Triclinic Gd4LuSc3O12 from first principles

Gd4LuSc3O12 was modelled from GdScO3 (Pnma) by replacing 25% of the Sc by Lu in an ordered pattern.

The geometry is from PBE (420 eV cutoff) under symmetry constraints. Single-point runs followed with the hybrid HSE06.

Computing times, on virtual CPUs of a shared Intel Xeon (Granite Rapids) server
Method | k-points | One run
PBE | 4×3×4 | 1.7 min on 8 CPUs
HSE06 | 2×2×2 | 10 min on 2 CPUs
One run is the wall time to compute the 20-atom cell from scratch, at fixed geometry with those k-points, plus any analysis of its bands, orbitals and charges, which differs between methods.

PBE: Without U the 4f levels lie too near the Fermi level. HSE06: An open 4f shell can settle in one of several states, which need not be the lowest. Bulk Gd4LuSc3O12 was computed with parallel spins. At its relaxed geometry under PBE, the lower of two antiparallel starts ends within 15 meV per magnetic atom, so the true order is left open.

The crystal is triclinic (P-1). Its primitive cell in fractional coordinates:
a, b, c = 5.814, 8.119, 5.545 Å; α, β, γ = 90.21°, 90.02°, 90.43°
O 0.301 0.5736 0.6837
O 0.1887 0.427 0.1985
O 0.8036 0.9359 0.8045
O 0.6967 0.0626 0.3059
O 0.699 0.4264 0.3163
O 0.8113 0.573 0.8015
O 0.1964 0.0641 0.1955
O 0.3033 0.9374 0.6941
O 0.557 0.2432 0.8713
O 0.944 0.7511 0.3709
O 0.056 0.2489 0.6291
O 0.443 0.7568 0.1287
Lu 0.5 0.5 0
Sc 0 0.5 0.5
Sc 0 0 0.5
Sc 0.5 0 0
Gd 0.057 0.756 0.9789
Gd 0.4402 0.2439 0.4818
Gd 0.5598 0.7561 0.5182
Gd 0.943 0.244 0.0211

Method | Band gap (eV) | Formation energy (eV/atom) | Spin moment per atom (μB) | Volume per atom (Å³)
PBE | 3.02 | −3.472 | 1.40 | 13.09
HSE06 | 6.05 | n/a | 1.40 | n/a

In PBE the valence edge is mainly O p; the conduction edge is mainly Gd f.

At 0 K, the machine-learned potential SevenNet-l3i5 finds no imaginary vibration in a supercell of 80 atoms. Its PBE energy of mixing from GdScO3 and GdLuO3 in the Pnma structure is +5 meV/atom.